Crystal record: Rb2HfCl4Br2 (C2/m)

This crystal was derived from Cs2HfCl4Br2 (C2/m) by replacing Cs by Rb.

We optimised the atoms and lattice with plane-wave HSE06 in VASP, keeping the symmetry. We then ran rSCAN (VASP) on the result. For comparison we relaxed it with r2SCAN (VASP) and the machine-learned potential PET-OMat-S.

Computing times, on virtual CPUs of a shared Intel Xeon server
Method | k-points | One run
HSE06 (VASP) | 3×3×3 | not given
r2SCAN (VASP) | 4×4×4 | not given
rSCAN (VASP) | 4×4×4 | not given
TASK (GPAW) | 4×4×4 | 6.6 min on 4 CPUs
r2SCAN0 (VASP) | 2×2×2 | not given
PET-OMat-S | n/a | under 1 s on 1 CPU
One run is the wall time to compute the 9-atom cell from scratch, at fixed geometry with those k-points, plus any analysis of its bands, orbitals and charges, which differs between methods. Semilocal runs correct the energies, forces and stresses of HSE06 (VASP) for a coarse k-mesh, and a single run's time leaves them out.

An atom moved by 1.2 Å as the cell relaxed, so its bonds may not be those that it was built with. The cell's proportions changed by 99% as it relaxed. The formation energy's elemental references include the Br2 molecule. The HSE06 k-mesh is coarse, which can put its gap about 0.05 eV off.

Monoclinic, C2/m (No. 12), with a = 12.969 Å, b = 7.412 Å, c = 7.437 Å, β = 124.9°
Cl 8j (0.4896, 0.268, 0.221)
Br 4i (0.2457, 0, 0.267)
Rb 4i (3/4, 0, 0.241)
Hf 2a (0, 0, 0)

Hf has 2 Br at 2.62 and 4 Cl at 2.44 Å.

At 0 K, PET-OMat-S finds a vibration that is very soft or unstable. Local-orbital LDA in the program SIESTA relaxes the crystal into a higher symmetry, or very nearly so.

Property | Method and value
Band gap (eV) | HSE06 gives 4.98, r2SCAN gives 4.07, rSCAN gives 4.15
Formation energy (eV/atom) | HSE06 gives −2.036, r2SCAN gives −2.194, PET-OMat-S gives −2.054
Volume per atom (Å³) | HSE06 gives 32.57, r2SCAN gives 30.97, PET-OMat-S gives 34.02
Bulk modulus (GPa) | PET-OMat-S gives 7

In HSE06 the gap is direct; the valence edge is mainly Br p and Cl p; the conduction edge is mainly Hf d.